Relaxed structures: Ba2SrTi3O9

A uniaxial stress strained Ba2SrTi3O9 along [100]. Positive strain is tensile. Indices refer to the conventional cell of the ordered crystal (Cmmm). On the cubic axes of the simpler crystal in which Sr and Ba aren't told apart, [100] is of the type <110>. The atoms and the rest of the lattice relaxed, so that the only stress is the imposed one.

Ba2SrTi3O9 (Cmmm), unstable to distortion according to a learned potential, relaxed in r2SCAN (VASP):
{"group": "Cmmm", "cell": {"a": 5.618, "b": 16.837, "c": 3.969}, "sites": [["Ba", "4j", 0, 0.1668, 0.5], ["O", "2d", 0, 0, 0.5], ["O", "4e", 0.25, 0.25, 0], ["O", "4j", 0, 0.3365, 0.5], ["O", "8p", 0.2465, 0.4184, 0], ["Sr", "2c", 0, 0.5, 0.5], ["Ti", "2a", 0, 0, 0], ["Ti", "4i", 0, 0.3351, 0]]}

Ba2SrTi3O9 (Cmmm), -1.2% uniaxial strain along [100], relaxed in r2SCAN (VASP):
{"group": "Cmmm", "cell": {"a": 5.551, "b": 16.872, "c": 3.982}, "sites": [["Ba", "4j", 0, 0.1667, 0.5], ["O", "2d", 0, 0, 0.5], ["O", "4e", 0.25, 0.25, 0], ["O", "4j", 0, 0.3365, 0.5], ["O", "8p", 0.2466, 0.4183, 0], ["Sr", "2c", 0, 0.5, 0.5], ["Ti", "2a", 0, 0, 0], ["Ti", "4i", 0, 0.335, 0]]}

Ba2SrTi3O9 (Cmmm), -1.2% uniaxial strain along [100], relaxed in PBEsol (VASP):
{"group": "Cmmm", "cell": {"a": 5.518, "b": 16.78, "c": 3.959}, "sites": [["Ba", "4j", 0, 0.1667, 0.5], ["O", "2d", 0, 0, 0.5], ["O", "4e", 0.25, 0.25, 0], ["O", "4j", 0, 0.3362, 0.5], ["O", "8p", 0.2468, 0.4182, 0], ["Sr", "2c", 0, 0.5, 0.5], ["Ti", "2a", 0, 0, 0], ["Ti", "4i", 0, 0.3348, 0]]}

Ba2SrTi3O9 (Cmmm), +1.2% uniaxial strain along [100], relaxed in r2SCAN (VASP):
{"group": "Cmmm", "cell": {"a": 5.686, "b": 16.804, "c": 3.955}, "sites": [["Ba", "4j", 0, 0.1669, 0.5], ["O", "2d", 0, 0, 0.5], ["O", "4e", 0.25, 0.25, 0], ["O", "4j", 0, 0.3366, 0.5], ["O", "8p", 0.2464, 0.4184, 0], ["Sr", "2c", 0, 0.5, 0.5], ["Ti", "2a", 0, 0, 0], ["Ti", "4i", 0, 0.3352, 0]]}

Ba2SrTi3O9 (Cmmm), +1.2% uniaxial strain along [100], relaxed in PBEsol (VASP):
{"group": "Cmmm", "cell": {"a": 5.652, "b": 16.7, "c": 3.934}, "sites": [["Ba", "4j", 0, 0.1669, 0.5], ["O", "2d", 0, 0, 0.5], ["O", "4e", 0.25, 0.25, 0], ["O", "4j", 0, 0.3364, 0.5], ["O", "8p", 0.2467, 0.4183, 0], ["Sr", "2c", 0, 0.5, 0.5], ["Ti", "2a", 0, 0, 0], ["Ti", "4i", 0, 0.335, 0]]}

Ba2SrTi3O9 (Cmmm), +2.4% uniaxial strain along [100], relaxed in r2SCAN (VASP):
{"group": "Cmmm", "cell": {"a": 5.753, "b": 16.775, "c": 3.942}, "sites": [["Ba", "4j", 0, 0.1671, 0.5], ["O", "2d", 0, 0, 0.5], ["O", "4e", 0.25, 0.25, 0], ["O", "4j", 0, 0.3367, 0.5], ["O", "8p", 0.2463, 0.4184, 0], ["Sr", "2c", 0, 0.5, 0.5], ["Ti", "2a", 0, 0, 0], ["Ti", "4i", 0, 0.3354, 0]]}

Ba2SrTi3O9 (Cmmm), +2.4% uniaxial strain along [100], relaxed in PBEsol (VASP):
{"group": "Cmmm", "cell": {"a": 5.719, "b": 16.665, "c": 3.922}, "sites": [["Ba", "4j", 0, 0.167, 0.5], ["O", "2d", 0, 0, 0.5], ["O", "4e", 0.25, 0.25, 0], ["O", "4j", 0, 0.3365, 0.5], ["O", "8p", 0.2467, 0.4183, 0], ["Sr", "2c", 0, 0.5, 0.5], ["Ti", "2a", 0, 0, 0], ["Ti", "4i", 0, 0.3352, 0]]}

Ba2SrTi3O9 (Cmmm), +2.4% uniaxial strain along [100], other dimensions held, relaxed in r2SCAN (VASP):
{"group": "Cmmm", "cell": {"a": 5.753, "b": 16.837, "c": 3.969}, "sites": [["Ba", "4j", 0, 0.1671, 0.5], ["O", "2d", 0, 0, 0.5], ["O", "4e", 0.25, 0.25, 0], ["O", "4j", 0, 0.3367, 0.5], ["O", "8p", 0.2464, 0.4184, 0], ["Sr", "2c", 0, 0.5, 0.5], ["Ti", "2a", 0, 0, 0], ["Ti", "4i", 0, 0.3354, 0]]}

Ba2SrTi3O9 (Cmmm), +2.4% uniaxial strain along [100], other dimensions held, relaxed in PBEsol (VASP):
{"group": "Cmmm", "cell": {"a": 5.719, "b": 16.738, "c": 3.946}, "sites": [["Ba", "4j", 0, 0.167, 0.5], ["O", "2d", 0, 0, 0.5], ["O", "4e", 0.25, 0.25, 0], ["O", "4j", 0, 0.3364, 0.5], ["O", "8p", 0.2468, 0.4182, 0], ["Sr", "2c", 0, 0.5, 0.5], ["Ti", "2a", 0, 0, 0], ["Ti", "4i", 0, 0.3352, 0]]}
